Relaxed structures: WMoN2Br2

Hydrostatic pressure was applied to WMoN2Br2. The atoms and the lattice relaxed at each pressure.

WMoN2Br2 (P-6m2), at 5 GPa, relaxed in PBE+D3(BJ) (VASP):
{"group": "P-6m2", "cell": {"a": 3.001, "c": 10.678}, "sites": [["Br", "2g", 0, 0, 0.3172], ["Mo", "1a", 0, 0, 0], ["N", "2h", "1/3", "2/3", 0.1064], ["W", "1d", "1/3", "2/3", 0.5]]}

WMoN2Br2 (P-6m2), at 10 GPa, relaxed in PBE+D3(BJ) (VASP):
{"group": "P-6m2", "cell": {"a": 2.973, "c": 10.508}, "sites": [["Br", "2g", 0, 0, 0.3152], ["Mo", "1a", 0, 0, 0], ["N", "2h", "1/3", "2/3", 0.109], ["W", "1d", "1/3", "2/3", 0.5]]}

WMoN2Br2 (P-6m2), at 15 GPa, relaxed in PBE+D3(BJ) (VASP):
{"group": "P-6m2", "cell": {"a": 2.95, "c": 10.374}, "sites": [["Br", "2g", 0, 0, 0.3138], ["Mo", "1a", 0, 0, 0], ["N", "2h", "1/3", "2/3", 0.1112], ["W", "1d", "1/3", "2/3", 0.5]]}

WMoN2Br2 (P-6m2), at 20 GPa, relaxed in PBE+D3(BJ) (VASP):
{"group": "P-6m2", "cell": {"a": 2.928, "c": 10.264}, "sites": [["Br", "2g", 0, 0, 0.3126], ["Mo", "1a", 0, 0, 0], ["N", "2h", "1/3", "2/3", 0.1132], ["W", "1d", "1/3", "2/3", 0.5]]}
